LaYCuS4 (I4mm)

The starting structure is that of La2CuO4 (Fmmm), with half of the La replaced by Y and O replaced by S in one ordered arrangement.

PBEsol: plane-wave DFT (GPAW), gave the structure
PET-MAD-S 1.6: machine-learned potential, relaxed for itself

Computing times, on virtual CPUs of a shared server
Method | k-points | One run
PBEsol (GPAW) | 9×9×9 | 3.9 min on 6 CPUs
PET-MAD-S 1.6 | n/a | under 1 s on 1 CPU
One run is the wall time to compute the 7-atom cell from scratch, at fixed geometry with those k-points, plus any analysis of its bands, orbitals and charges, which differs between methods.

A machine-learned potential finds that this structure, once disturbed, distorts and gains at least 26 meV per atom. The density of states is a broadened average over interpolated bands, and can be 20% or more from the value at the Fermi level itself. The formation energy's elemental references include the S8 molecule.

data_LaYCuS4
_symmetry_space_group_name_H-M 'I4mm'
_symmetry_Int_Tables_number 107
_cell_length_a 4.249
_cell_length_b 4.249
_cell_length_c 15.317
_cell_angle_alpha 90
_cell_angle_beta 90
_cell_angle_gamma 90
loop_
_atom_site_label
_atom_site_fract_x
_atom_site_fract_y
_atom_site_fract_z
S1 0 0.5 0.0131
S2 0 0 0.8156
S3 0 0 0.1854
Cu1 0 0 0.9653
Y1 0 0 0.6381
La1 0 0 0.3696

Method | Formation energy (eV/atom) | Volume per atom (Å³) | Density of states at E_F (states/eV per atom)
PBEsol | −1.548 | 19.75 | 0.16
PET-MAD-S 1.6 | −1.743 | 20.31 | n/a

It has no band gap in PBEsol, and the states at the Fermi level are mainly S p and Cu d.

At 0 K, PET-MAD-S 1.6 finds a vibration that is very soft or unstable.